Trigonal ZrMoN2 from first principles

This crystal was derived from TiMoN2 (P312; itself made from MoN by substitution) by replacing Ti by Zr.

How was it computed?
Structure relaxed by r2SCAN in our DFT code. Relaxed separately: PBEsol (our DFT code).

Computing times, on virtual CPUs of a shared AMD EPYC server
Method | k-points | One run
r2SCAN (our DFT code) | 8×8×6 | 75 s on 1 CPU
PBEsol (our DFT code) | 8×8×6 | 43 s on 1 CPU
TPSS (VASP) | 8×8×6 | not given
r2SCAN-L (VASP) | 8×8×6 | not given
HSE06 (our DFT code) | 8×8×6 | 59 s on 8 CPUs
One run is the wall time to compute the 12-atom cell from scratch, at fixed geometry with those k-points, plus any analysis of its bands, orbitals and charges, which differs between methods.

The resistivity is only the part that phonons cause in a perfect, ordered crystal, by the Boltzmann equation with harmonic phonons and no thermal expansion. In tests, half of 74 compounds measured 1.1 to 2 times r2SCAN's value, or 1.2 to 2.1 times PBEsol's, in part from their defects. A quarter measured more, carbides often several times as much, and a few about a third less than was computed. The mean over directions is the inverse of the mean conductivity, and is near a polycrystal's value.

Where are the atoms?
The crystal is trigonal (P312). Its primitive cell in POSCAR format:
ZrMoN2
1.0
5.1463 0 0
-2.5732 4.4568 0
0 0 5.8039
N Zr Mo
6 3 3
Direct
0.323 0.9973 0.2541
0.323 0.3257 0.7459
0.6743 0.677 0.2541
0.6743 0.9973 0.7459
0.0027 0.3257 0.2541
0.0027 0.677 0.7459
0.3333 0.6667 0
0.6667 0.3333 0
0.6667 0.3333 0.5
0 0 0
0 0 0.5
0.3333 0.6667 0.5

What does the calculation predict?
Property | Method and value
Formation energy (eV/atom) | r2SCAN gives −1.022, PBEsol gives −1.071
Volume per atom (Å³) | r2SCAN gives 11.09, PBEsol gives 10.85
Resistivity from phonons at 300 K (mean over directions), in μΩ cm | PBEsol gives 64.7
Bulk modulus (GPa) | PBEsol gives 306

It has no band gap in r2SCAN, and the states at the Fermi level are mainly Mo d and Zr d. It has none in HSE06 either.

What is known of its stability?
At 0 K, r2SCAN finds an imaginary vibration in a supercell of 216 atoms, which may only come from too few k-points, though PBEsol finds no imaginary vibration in a supercell of 216 atoms.